Relaxed structures: Ta2VC3

In Ta2VC3, every V atom was replaced by Cr or W. Each began in the structure of Ta2VC3, and the atoms and the lattice relaxed within its symmetry.

Ta2VC3 (P-3m1), relaxed in PBEsol (VASP):
{"group": "P-3m1", "cell": {"a": 3.088, "c": 7.464}, "sites": [["C", "1a", 0, 0, 0], ["C", "2d", "1/3", "2/3", 0.6538], ["Ta", "2d", "1/3", "2/3", 0.1768], ["V", "1b", 0, 0, 0.5]]}

Ta2CrC3 (P-3m1), spin-polarized, relaxed in r2SCAN (VASP):
{"group": "P-3m1", "cell": {"a": 3.139, "c": 7.399}, "sites": [["C", "1a", 0, 0, 0], ["C", "2d", "1/3", "2/3", 0.6562], ["Cr", "1b", 0, 0, 0.5], ["Ta", "2d", "1/3", "2/3", 0.1808]]}

Ta2WC3 (P-3m1), unstable to distortion according to a learned potential, relaxed in PBEsol (VASP):
{"group": "P-3m1", "cell": {"a": 3.119, "c": 7.635}, "sites": [["C", "1a", 0, 0, 0], ["C", "2d", "1/3", "2/3", 0.6621], ["Ta", "2d", "1/3", "2/3", 0.1689], ["W", "1b", 0, 0, 0.5]]}
